Relaxed structures: PbZnSe2

In PbZnSe2, every Se atom was replaced by S or Te. Each began in the structure of PbZnSe2, and the atoms and the lattice relaxed within its symmetry.

PbZnS2 (P3m1), unstable to distortion according to a learned potential, relaxed in rev-vdW-DF2 (Quantum ESPRESSO):
{"group": "P3m1", "cell": {"a": 3.856, "c": 14.454}, "sites": [["Pb", "1a", 0, 0, 0.5725], ["Pb", "1b", "1/3", "2/3", 0.0824], ["S", "1b", "1/3", "2/3", 0.3906], ["S", "1b", "1/3", "2/3", 0.6811], ["S", "1c", "2/3", "1/3", 0.1946], ["S", "1c", "2/3", "1/3", 0.8997], ["Zn", "1a", 0, 0, 0.3339], ["Zn", "1b", "1/3", "2/3", 0.8453]]}

PbZnTe2 (P3m1), unstable to distortion according to a learned potential, relaxed in rev-vdW-DF2 (Quantum ESPRESSO):
{"group": "P3m1", "cell": {"a": 4.31, "c": 15.926}, "sites": [["Pb", "1a", 0, 0, 0.5679], ["Pb", "1b", "1/3", "2/3", 0.0799], ["Te", "1b", "1/3", "2/3", 0.3968], ["Te", "1b", "1/3", "2/3", 0.6773], ["Te", "1c", "2/3", "1/3", 0.1933], ["Te", "1c", "2/3", "1/3", 0.9056], ["Zn", "1a", 0, 0, 0.333], ["Zn", "1b", "1/3", "2/3", 0.8463]]}

PbZnS2 (P3m1), held on the lattice of PbZnSe2, relaxed in rev-vdW-DF2 (Quantum ESPRESSO):
{"group": "P3m1", "cell": {"a": 4.03, "c": 14.972}, "sites": [["Pb", "1a", 0, 0, 0.5831], ["Pb", "1b", "1/3", "2/3", 0.0849], ["S", "1b", "1/3", "2/3", 0.3848], ["S", "1b", "1/3", "2/3", 0.6808], ["S", "1c", "2/3", "1/3", 0.1847], ["S", "1c", "2/3", "1/3", 0.8882], ["Zn", "1a", 0, 0, 0.346], ["Zn", "1b", "1/3", "2/3", 0.8475]]}
